Relaxed structures: Al2BP3

Hydrostatic pressure was applied to Al2BP3. The atoms and the lattice relaxed at each pressure.

Al2BP3 (P3m1), relaxed in r2SCAN (VASP):
{"group": "P3m1", "cell": {"a": 3.653, "c": 9.123}, "sites": [["Al", "1a", 0, 0, 0.9872], ["Al", "1c", "2/3", "1/3", 0.344], ["B", "1b", "1/3", "2/3", 0.6601], ["P", "1a", 0, 0, 0.7279], ["P", "1b", "1/3", "2/3", 0.444], ["P", "1c", "2/3", "1/3", 0.0868]]}

Al2BP3 (P3m1), relaxed in AM05 (SIESTA):
{"group": "P3m1", "cell": {"a": 3.648, "c": 9.172}, "sites": [["Al", "1a", 0, 0, 0.986], ["Al", "1c", "2/3", "1/3", 0.3435], ["B", "1b", "1/3", "2/3", 0.6613], ["P", "1a", 0, 0, 0.727], ["P", "1b", "1/3", "2/3", 0.4451], ["P", "1c", "2/3", "1/3", 0.0872]]}

Al2BP3 (P3m1), at 1.5 GPa, relaxed in r2SCAN (VASP):
{"group": "P3m1", "cell": {"a": 3.633, "c": 9.091}, "sites": [["Al", "1a", 0, 0, 0.9869], ["Al", "1c", "2/3", "1/3", 0.3437], ["B", "1b", "1/3", "2/3", 0.6605], ["P", "1a", 0, 0, 0.7278], ["P", "1b", "1/3", "2/3", 0.4442], ["P", "1c", "2/3", "1/3", 0.0869]]}

Al2BP3 (P3m1), at 1.5 GPa, relaxed in PBEsol (GPAW):
{"group": "P3m1", "cell": {"a": 3.618, "c": 9.118}, "sites": [["Al", "1a", 0, 0, 0.9851], ["Al", "1c", "2/3", "1/3", 0.3435], ["B", "1b", "1/3", "2/3", 0.6614], ["P", "1a", 0, 0, 0.7264], ["P", "1b", "1/3", "2/3", 0.4462], ["P", "1c", "2/3", "1/3", 0.0874]]}

Al2BP3 (P3m1), at 1.5 GPa, relaxed in AM05 (SIESTA):
{"group": "P3m1", "cell": {"a": 3.627, "c": 9.139}, "sites": [["Al", "1a", 0, 0, 0.9855], ["Al", "1c", "2/3", "1/3", 0.3432], ["B", "1b", "1/3", "2/3", 0.6617], ["P", "1a", 0, 0, 0.7268], ["P", "1b", "1/3", "2/3", 0.4454], ["P", "1c", "2/3", "1/3", 0.0873]]}

Al2BP3 (P3m1), at 3 GPa, relaxed in r2SCAN (VASP):
{"group": "P3m1", "cell": {"a": 3.614, "c": 9.061}, "sites": [["Al", "1a", 0, 0, 0.9864], ["Al", "1c", "2/3", "1/3", 0.3434], ["B", "1b", "1/3", "2/3", 0.6609], ["P", "1a", 0, 0, 0.7277], ["P", "1b", "1/3", "2/3", 0.4445], ["P", "1c", "2/3", "1/3", 0.087]]}

Al2BP3 (P3m1), at 3 GPa, relaxed in PBEsol (GPAW):
{"group": "P3m1", "cell": {"a": 3.598, "c": 9.089}, "sites": [["Al", "1a", 0, 0, 0.9847], ["Al", "1c", "2/3", "1/3", 0.3432], ["B", "1b", "1/3", "2/3", 0.6618], ["P", "1a", 0, 0, 0.7262], ["P", "1b", "1/3", "2/3", 0.4466], ["P", "1c", "2/3", "1/3", 0.0876]]}

Al2BP3 (P3m1), at 3 GPa, relaxed in AM05 (SIESTA):
{"group": "P3m1", "cell": {"a": 3.607, "c": 9.108}, "sites": [["Al", "1a", 0, 0, 0.9851], ["Al", "1c", "2/3", "1/3", 0.3429], ["B", "1b", "1/3", "2/3", 0.6621], ["P", "1a", 0, 0, 0.7267], ["P", "1b", "1/3", "2/3", 0.4458], ["P", "1c", "2/3", "1/3", 0.0875]]}

Al2BP3 (P3m1), at 4.5 GPa, relaxed in r2SCAN (VASP):
{"group": "P3m1", "cell": {"a": 3.596, "c": 9.034}, "sites": [["Al", "1a", 0, 0, 0.986], ["Al", "1c", "2/3", "1/3", 0.3432], ["B", "1b", "1/3", "2/3", 0.6613], ["P", "1a", 0, 0, 0.7276], ["P", "1b", "1/3", "2/3", 0.4448], ["P", "1c", "2/3", "1/3", 0.0872]]}

Al2BP3 (P3m1), at 4.5 GPa, relaxed in PBEsol (GPAW):
{"group": "P3m1", "cell": {"a": 3.58, "c": 9.062}, "sites": [["Al", "1a", 0, 0, 0.9842], ["Al", "1c", "2/3", "1/3", 0.3429], ["B", "1b", "1/3", "2/3", 0.6622], ["P", "1a", 0, 0, 0.7261], ["P", "1b", "1/3", "2/3", 0.4469], ["P", "1c", "2/3", "1/3", 0.0877]]}

Al2BP3 (P3m1), at 4.5 GPa, relaxed in AM05 (SIESTA):
{"group": "P3m1", "cell": {"a": 3.588, "c": 9.08}, "sites": [["Al", "1a", 0, 0, 0.9846], ["Al", "1c", "2/3", "1/3", 0.3426], ["B", "1b", "1/3", "2/3", 0.6625], ["P", "1a", 0, 0, 0.7266], ["P", "1b", "1/3", "2/3", 0.4461], ["P", "1c", "2/3", "1/3", 0.0876]]}

Al2BP3 (P3m1), at 6 GPa, relaxed in r2SCAN (VASP):
{"group": "P3m1", "cell": {"a": 3.579, "c": 9.007}, "sites": [["Al", "1a", 0, 0, 0.9856], ["Al", "1c", "2/3", "1/3", 0.3429], ["B", "1b", "1/3", "2/3", 0.6616], ["P", "1a", 0, 0, 0.7275], ["P", "1b", "1/3", "2/3", 0.4451], ["P", "1c", "2/3", "1/3", 0.0873]]}

Al2BP3 (P3m1), at 6 GPa, relaxed in PBEsol (GPAW):
{"group": "P3m1", "cell": {"a": 3.562, "c": 9.036}, "sites": [["Al", "1a", 0, 0, 0.9837], ["Al", "1c", "2/3", "1/3", 0.3426], ["B", "1b", "1/3", "2/3", 0.6626], ["P", "1a", 0, 0, 0.726], ["P", "1b", "1/3", "2/3", 0.4472], ["P", "1c", "2/3", "1/3", 0.0878]]}

Al2BP3 (P3m1), at 6 GPa, relaxed in AM05 (SIESTA):
{"group": "P3m1", "cell": {"a": 3.57, "c": 9.053}, "sites": [["Al", "1a", 0, 0, 0.9842], ["Al", "1c", "2/3", "1/3", 0.3423], ["B", "1b", "1/3", "2/3", 0.6629], ["P", "1a", 0, 0, 0.7265], ["P", "1b", "1/3", "2/3", 0.4464], ["P", "1c", "2/3", "1/3", 0.0877]]}
